Crystal record: In2Ga5P5Sb2 (R3m)

In2Ga5P5Sb2 was derived from In2Ga5As5Sb2 (R3m; itself made from GaAs by substitution) by replacing As by P.

How was it computed?
The geometry is from r2SCAN (VASP, 520 eV cutoff) under symmetry constraints. Single-point runs followed with the hybrid HSE06 (VASP). Values from PBEsol (VASP) follow a separate relaxation.

Computing times, on virtual CPUs of a shared Intel Xeon server
Method | k-points | One run
r2SCAN (VASP) | 7×7×7 | 3 min on 16 CPUs
PBEsol (VASP) | 7×7×7 | 3.1 min on 8 CPUs
HSE06 (VASP) | 4×4×4 | 2.3 h on 16 CPUs
One run is the wall time to compute the 14-atom cell from scratch, at fixed geometry with those k-points, plus any analysis of its bands, orbitals and charges, which differs between methods.

Spin-orbit coupling is left out of the properties listed below, though the crystal holds Sb. The formation energy's elemental references include orthorhombic P.

Where are the atoms?
The crystal is trigonal (R3m). Its primitive cell in extended XYZ format, in Å:
14
Lattice="4.0866 0 0 -2.0433 -3.5391 0 0 2.3594 -23.3999" pbc="T T T"
Ga 0 0 -0.423
Ga 2.043 -1.18 -3.483
Ga 0 0 -10.01
Ga 2.043 -1.18 -13.075
Ga 0 0 -20.179
P 0 0 -2.773
P 2.043 -1.18 -5.84
P 0 -2.359 -9.301
P 0 0 -12.376
P 2.043 -1.18 -15.437
In 0 -2.359 -6.744
In 2.043 1.18 -16.34
Sb 2.043 1.18 -19.164
Sb 0 0 -22.805

What is known of its stability?
At 0 K, the machine-learned potential SevenNet-0 finds no imaginary vibration in a supercell of 56 atoms.

What does the calculation predict?
Band gap (eV): r2SCAN gives 0.00, HSE06 gives 0.36, PBEsol gives 0.00
Formation energy (eV/atom): r2SCAN gives −0.334, PBEsol gives −0.212
Volume per atom (Å³): r2SCAN gives 24.17, PBEsol gives 23.93

It has no band gap in r2SCAN. mBJ in the program VASP has no result, as it failed a test of convergence. The tight-binding model GFN1-xTB has no result, as it failed a test of convergence.